Relaxed structures: TiSi

In TiSi, one Ti atom in 16 was replaced by Zr or Nb. All runs used one cell of 32 atoms, in which the atoms and the lattice relaxed.

Zr substituting for Ti in TiSi (Cmmm), 1 in 16, relaxed in r2SCAN (VASP):
{"group": "Fmmm", "cell": {"a": 8.442, "b": 14.621, "c": 15.221}, "sites": [["Si", "16j", 0.25, 0.25, 0.1256], ["Si", "16m", 0, 0.1237, 0.1267], ["Si", "16m", 0, 0.1306, 0.3741], ["Si", "16n", 0.2332, 0, 0.1261], ["Ti", "4a", 0, 0, 0], ["Ti", "8c", 0, 0.25, 0.25], ["Ti", "8h", 0, 0.2498, 0], ["Ti", "8i", 0, 0, 0.2571], ["Ti", "16k", 0.25, 0.1254, 0.25], ["Ti", "16o", 0.2443, 0.1271, 0], ["Zr", "4b", 0, 0, 0.5]]}

Nb substituting for Ti in TiSi (Cmmm), 1 in 16, relaxed in r2SCAN (VASP):
{"group": "Fmmm", "cell": {"a": 8.444, "b": 14.468, "c": 15.206}, "sites": [["Nb", "4b", 0, 0, 0.5], ["Si", "16j", 0.25, 0.25, 0.125], ["Si", "16m", 0, 0.1245, 0.1256], ["Si", "16m", 0, 0.1267, 0.3745], ["Si", "16n", 0.2438, 0, 0.1255], ["Ti", "4a", 0, 0, 0], ["Ti", "8c", 0, 0.25, 0.25], ["Ti", "8h", 0, 0.2495, 0.5], ["Ti", "8i", 0, 0, 0.2527], ["Ti", "16k", 0.25, 0.1251, 0.25], ["Ti", "16o", 0.2482, 0.1251, 0]]}

Nb substituting for Ti in TiSi (Cmmm), 1 in 16, relaxed in PBEsol (VASP):
{"group": "Fmmm", "cell": {"a": 8.343, "b": 14.376, "c": 15.158}, "sites": [["Nb", "4b", 0, 0, 0.5], ["Si", "16j", 0.25, 0.25, 0.1251], ["Si", "16m", 0, 0.1247, 0.1255], ["Si", "16m", 0, 0.1265, 0.3743], ["Si", "16n", 0.2451, 0, 0.1255], ["Ti", "4a", 0, 0, 0], ["Ti", "8c", 0, 0.25, 0.25], ["Ti", "8h", 0, 0.2491, 0.5], ["Ti", "8i", 0, 0, 0.2522], ["Ti", "16k", 0.25, 0.1251, 0.25], ["Ti", "16o", 0.2479, 0.1252, 0]]}
